Relaxed structures: Hg3ZnSe2Te2

One point defect at a time was put into Hg3ZnSe2Te2: Zn vacancy; Te-on-Zn antisite; Hg vacancy (next to 1 Se and 3 Te). The perfect cell has 32 atoms. Its lattice was held, and the atoms relaxed.

Hg3ZnSe2Te2 (P1), relaxed in r2SCAN:
32
Lattice="6.0255 -2.2025 7.5291 7.3707 6.6074 -0.005 -1.3452 8.8099 7.534" pbc="T T T"
Hg 3.444 2.202 1.977
Se 6.09 6.608 2.421
Hg 6.854 4.406 3.762
Hg 6.854 8.81 3.762
Se 2.089 2.202 4.343
Se 9.46 4.404 4.338
Se 2.089 6.607 4.343
Zn 2.567 4.404 5.524
Zn 9.938 6.606 5.519
Zn 2.567 8.809 5.524
Te 5.158 0 6.02
Te 5.158 4.405 6.02
Te 5.158 8.81 6.02
Hg 5.919 2.203 7.58
Hg 13.289 4.405 7.575
Hg 5.919 6.608 7.58
Hg 5.919 11.013 7.58
Te 8.727 2.203 7.895
Te 8.727 6.607 7.895
Te 1.356 8.81 7.9
Te 8.727 11.012 7.895
Hg 9.469 4.405 9.506
Hg 2.098 6.607 9.511
Hg 9.469 8.81 9.506
Se 4.745 2.203 9.955
Se 4.745 6.608 9.955
Se 4.745 11.013 9.955
Hg 5.509 4.406 11.296
Hg 5.509 8.81 11.296
Se 8.114 8.809 11.872
Zn 8.593 11.011 13.053
Te 11.184 11.013 13.549

Hg3ZnSe2Te2 (P1), relaxed in PBEsol:
32
Lattice="5.9664 -2.1863 7.4654 7.3011 6.5588 -0.007 -1.3346 8.7451 7.4724" pbc="T T T"
Hg 3.405 2.186 1.961
Se 6.029 6.56 2.399
Hg 6.783 4.373 3.725
Hg 6.783 8.746 3.725
Se 2.068 2.185 4.302
Se 9.369 4.372 4.295
Se 2.068 6.558 4.302
Zn 2.541 4.371 5.476
Zn 9.842 6.557 5.469
Zn 2.541 8.743 5.476
Te 5.114 0.001 5.972
Te 5.114 4.373 5.972
Te 5.114 8.746 5.972
Hg 5.864 2.187 7.519
Hg 13.165 4.373 7.512
Hg 5.864 6.559 7.519
Hg 5.864 10.932 7.519
Te 8.645 2.186 7.83
Te 8.645 6.559 7.83
Te 1.344 8.745 7.837
Te 8.645 10.932 7.83
Hg 9.371 4.372 9.427
Hg 2.07 6.558 9.434
Hg 9.371 8.745 9.427
Se 4.695 2.188 9.872
Se 4.695 6.56 9.872
Se 4.695 10.933 9.872
Hg 5.448 4.373 11.198
Hg 5.448 8.746 11.198
Se 8.035 8.744 11.767
Zn 8.508 10.93 12.941
Te 11.08 10.932 13.438

A neutral Zn vacancy in Hg3ZnSe2Te2 (P1), 32-atom cell, relaxed in r2SCAN:
31
Lattice="6.0255 -2.2025 7.5291 7.3707 6.6074 -0.005 -1.3452 8.8099 7.534" pbc="T T T"
Hg 3.356 2.321 2.101
Se 6.13 6.583 2.449
Hg 6.934 8.849 3.721
Hg 6.919 4.315 3.785
Se 2.031 6.687 4.3
Se 2.097 2.355 4.404
Se 9.472 4.232 4.384
Zn 2.55 4.524 5.406
Zn 2.563 8.792 5.557
Te 4.885 -0.019 6.004
Te 5.164 4.433 6.039
Te 5.186 8.762 6.023
Hg 5.98 2.082 7.465
Hg 5.968 -2.043 7.566
Hg 6.109 6.581 7.641
Hg 5.992 10.956 7.591
Te 8.88 6.62 7.719
Te 8.757 2.245 7.866
Te 8.778 11.004 7.873
Te 1.385 8.826 7.964
Hg 9.495 4.575 9.504
Hg 9.438 8.703 9.494
Hg 2.015 6.566 9.624
Se 4.741 2.216 9.893
Se 4.731 6.632 9.929
Se 4.716 10.971 9.937
Hg 5.383 4.419 11.286
Hg 5.388 8.811 11.455
Se 8.064 8.72 11.849
Zn 8.587 10.893 12.966
Te 11.187 11.004 13.622

A neutral Zn vacancy in Hg3ZnSe2Te2 (P1), 32-atom cell, relaxed in PBEsol:
31
Lattice="5.9664 -2.1863 7.4654 7.3011 6.5588 -0.007 -1.3346 8.7451 7.4724" pbc="T T T"
Hg 3.323 2.293 2.081
Se 6.068 6.54 2.432
Hg 6.869 8.783 3.702
Hg 6.858 4.302 3.756
Se 2.019 6.635 4.251
Se 2.092 2.306 4.388
Se 9.399 4.233 4.361
Zn 2.531 4.484 5.364
Zn 2.537 8.732 5.507
Te 4.788 -0.022 5.953
Te 5.124 4.4 5.998
Te 5.143 8.701 5.979
Hg 5.898 2.059 7.407
Hg 5.89 -2.034 7.499
Hg 5.933 10.884 7.535
Hg 6.068 6.539 7.57
Te 8.829 6.572 7.622
Te 8.662 2.216 7.798
Te 8.701 10.923 7.811
Te 1.36 8.765 7.896
Hg 9.393 4.519 9.4
Hg 9.344 8.637 9.411
Hg 2 6.524 9.539
Se 4.695 2.194 9.821
Se 4.691 6.584 9.842
Se 4.669 10.904 9.864
Hg 5.34 4.387 11.19
Hg 5.308 8.748 11.353
Se 7.971 8.658 11.737
Zn 8.498 10.816 12.852
Te 11.08 10.925 13.507

A neutral Te-on-Zn antisite in Hg3ZnSe2Te2 (P1), 32-atom cell, relaxed in r2SCAN:
32
Lattice="6.0255 -2.2025 7.5291 7.3707 6.6074 -0.005 -1.3452 8.8099 7.534" pbc="T T T"
Hg 7.124 6.333 0.275
Hg 3.569 2.407 1.719
Se 6.103 6.613 2.633
Hg 6.901 4.291 3.843
Hg 6.896 8.92 3.927
Se 2.136 2.677 4.082
Te 10.083 6.528 4.535
Se 1.988 6.686 4.451
Zn 2.591 4.559 5.561
Zn 2.531 8.802 5.621
Te 5.035 -0.078 6.077
Te 5.197 4.512 6.055
Te 5.151 8.723 6.108
Hg 5.722 2.319 7.65
Hg 6.034 10.954 7.558
Hg 6.243 6.603 7.706
Te 8.587 2.386 7.891
Te 1.255 8.896 7.929
Te 8.799 10.829 7.883
Te 8.96 6.626 7.984
Hg 2.25 6.565 9.078
Hg 9.439 4.545 9.716
Hg 9.333 8.651 9.779
Se 4.758 6.67 9.93
Se 4.758 10.977 9.918
Se 4.658 2.233 10.039
Hg 5.425 4.478 11.258
Hg 5.415 8.837 11.407
Se 8.169 12.673 11.511
Se 8.017 8.764 12.047
Zn 8.538 10.922 13.177
Te 11.153 10.942 13.579

A neutral Te-on-Zn antisite in Hg3ZnSe2Te2 (P1), 32-atom cell, relaxed in PBEsol:
32
Lattice="5.9664 -2.1863 7.4654 7.3011 6.5588 -0.007 -1.3346 8.7451 7.4724" pbc="T T T"
Hg 7.074 6.392 0.203
Hg 3.492 2.355 1.77
Se 6.037 6.563 2.569
Hg 6.815 4.28 3.759
Hg 6.794 8.831 3.829
Se 2.096 2.65 4.087
Se 1.975 6.634 4.41
Te 9.949 6.49 4.514
Zn 2.58 4.544 5.546
Zn 2.526 8.733 5.584
Te 5.006 -0.045 6.015
Te 5.164 4.488 5.999
Te 5.121 8.661 6.055
Hg 5.955 10.878 7.502
Hg 5.69 2.297 7.57
Hg 6.189 6.559 7.629
Te 8.512 2.346 7.844
Te 8.702 10.764 7.839
Te 8.9 6.571 7.883
Te 1.252 8.817 7.881
Hg 2.198 6.512 9.1
Hg 9.33 4.499 9.618
Hg 9.261 8.604 9.665
Se 4.722 6.6 9.84
Se 4.7 10.894 9.841
Se 4.62 2.222 9.944
Hg 5.368 4.434 11.195
Hg 5.372 8.75 11.268
Se 8.076 12.577 11.447
Se 7.944 8.683 11.927
Zn 8.459 10.802 13.079
Te 11.046 10.871 13.481

A neutral Hg vacancy (next to 1 Se and 3 Te) in Hg3ZnSe2Te2 (P1), 32-atom cell, relaxed in r2SCAN:
31
Lattice="6.0255 -2.2025 7.5291 7.3707 6.6074 -0.005 -1.3452 8.8099 7.534" pbc="T T T"
Hg 3.5 2.066 1.834
Se 6.192 6.602 2.163
Hg 6.792 4.549 3.69
Hg 6.83 8.648 3.705
Se 2.107 2.163 4.299
Se 9.443 4.415 4.287
Se 2.045 6.601 4.357
Zn 2.549 4.368 5.491
Zn 10.034 6.59 5.482
Zn 2.524 8.825 5.616
Te 5.17 4.349 6.03
Te 5.164 8.864 6.024
Te 5.198 -0.33 6.239
Hg 5.95 2.06 7.529
Hg 5.933 11.164 7.528
Hg 5.95 6.621 7.552
Te 1.073 8.811 7.831
Te 8.75 2.227 7.908
Te 8.757 6.569 7.897
Te 8.748 11.029 7.9
Hg 2.145 6.784 9.428
Hg 9.449 8.791 9.54
Hg 9.579 4.407 9.646
Se 4.772 6.632 9.944
Se 4.757 2.175 9.963
Se 4.767 11.005 9.962
Hg 5.349 4.379 11.377
Hg 5.372 8.851 11.47
Se 8.095 8.838 11.897
Zn 8.666 11.051 13.042
Te 11.23 11.322 13.715

A neutral Hg vacancy (next to 1 Se and 3 Te) in Hg3ZnSe2Te2 (P1), 32-atom cell, relaxed in PBEsol:
31
Lattice="5.9664 -2.1863 7.4654 7.3011 6.5588 -0.007 -1.3346 8.7451 7.4724" pbc="T T T"
Hg 3.429 2.045 1.835
Se 6.155 6.551 2.109
Hg 6.713 4.5 3.636
Hg 6.749 8.587 3.664
Se 9.348 4.381 4.248
Se 2.083 2.139 4.264
Se 2.037 6.556 4.306
Zn 2.529 4.34 5.44
Zn 9.957 6.532 5.442
Zn 2.493 8.76 5.575
Te 5.131 4.314 5.977
Te 5.117 8.803 5.974
Te 5.174 -0.368 6.219
Hg 5.886 2.043 7.472
Hg 5.891 6.571 7.486
Hg 5.87 11.083 7.469
Te 8.67 2.202 7.84
Te 8.678 6.527 7.831
Te 1.012 8.745 7.757
Te 8.665 10.952 7.831
Hg 2.09 6.73 9.356
Hg 9.492 4.371 9.533
Hg 9.361 8.734 9.46
Se 4.713 2.17 9.89
Se 4.709 6.593 9.856
Se 4.702 10.91 9.877
Hg 5.308 4.374 11.285
Hg 5.324 8.775 11.376
Se 8.022 8.778 11.797
Zn 8.604 10.974 12.939
Te 11.15 11.279 13.629
